CaCo3B2 (P6/mmm)

The starting structure is a calculated one, made by putting other elements into a structure from the Materials Project or the Crystallography Open Database and relaxing it with the learned potential PET-OMat.

Method
We optimised the atoms and lattice with plane-wave r2SCAN in our DFT code, keeping the symmetry. For comparison we relaxed it with PBEsol (our DFT code).

Computing times, on virtual CPUs of a shared AMD EPYC server
Method | k-points | One run
r2SCAN (our DFT code) | 9×9×14 | 31 s on 1 CPU
r2SCAN (VASP) | 9×9×14 | not given
PBEsol (our DFT code) | 9×9×14 | 28 s on 1 CPU
r2SCAN+rVV10 (VASP) | 9×9×14 | not given
rMS-RPBEl (VASP) | 9×9×14 | not given
HSE06 (our DFT code) | 7×7×11 | 32 s on 4 CPUs
RPA@r2SCAN (VASP) | n/a | not given
PBEsol+DMFT (w2dynamics) | 20×12×12 | not given
One run is the wall time to compute the 6-atom cell from scratch, at fixed geometry with those k-points, plus any analysis of its bands, orbitals and charges, which differs between methods. The RPA's time for a cell covers about twenty starts of its program, on the primitive cell and several k-meshes, which count as one run. DMFT's k-points and times are for primitive cells, which can have fewer atoms, and one run covers its bands and all the iterations of its loop.

The properties listed below are for a state with no moment on Co. The plasma energy is the unscreened one, from the bands' slopes on the Fermi surface, which was sampled on a fine grid of its own, and not on the k-mesh. It is not the plasmon's energy, which is shifted by transitions between bands. Among metals that have been measured, Drude fits to optical data mostly come within 10% of such values for simple and noble metals. They are up to about 40% lower for transition metals and their compounds, and lower still for strongly correlated ones. The mean over directions is a root mean square. The product ρλ of resistivity and mean free path follows from the Fermi surface alone, which was sampled on a fine grid of its own, and not on the k-mesh. It assumes one mean free path λ for all electrons, and gives neither ρ nor λ by itself. The smaller it is, the less resistivity a thin film's or wire's surfaces add. As a guide to real films it is rough: among metals that have been measured, fits to resistivity against thickness match it for some, and are larger for most, at times tenfold. The mean over directions is a harmonic one.

Structure
Hexagonal, P6/mmm (No. 191), with a = 5.167 Å, c = 2.739 Å
B 2c (1/3, 2/3, 0)
Ca 1a (0, 0, 0)
Co 3g (0, 1/2, 1/2)

Properties
Property | r2SCAN | PBEsol
Formation energy (eV/atom) | −0.228 | −0.358
Volume per atom (Å³) | 10.56 | 10.44
Drude plasma energy (mean over directions), in eV | 3.33 | 3.23
Resistivity times mean free path, ρλ (mean over directions), in 10⁻¹⁶ Ω m² | 19.6 | 18.7

It has no band gap in r2SCAN, and the states at the Fermi level are mainly Co d. It has none in HSE06 either. Dynamical mean-field theory (PBEsol+DMFT in w2dynamics; U = 7.3 eV and J = 0.88 eV on Co d) describes the paramagnet at 600 K. Such results depend on U and J. The paramagnet is a Fermi liquid. It has a mass enhancement of 1.3 and no large unscreened d moment.

Stability
At 0 K, PBEsol finds no imaginary vibration in a supercell of 120 atoms. The RPA's numerical error is about 5 meV per atom in a crystal with a clear gap and 15 in one without, or at times three times that, so it doesn't resolve smaller differences. Its formation energies count from magnetic elements whose own energies can be 0.1 to 0.2 eV per atom off. In RPA@r2SCAN (VASP), at the r2SCAN geometry, this crystal's formation energy from the elements is −0.169 eV/atom.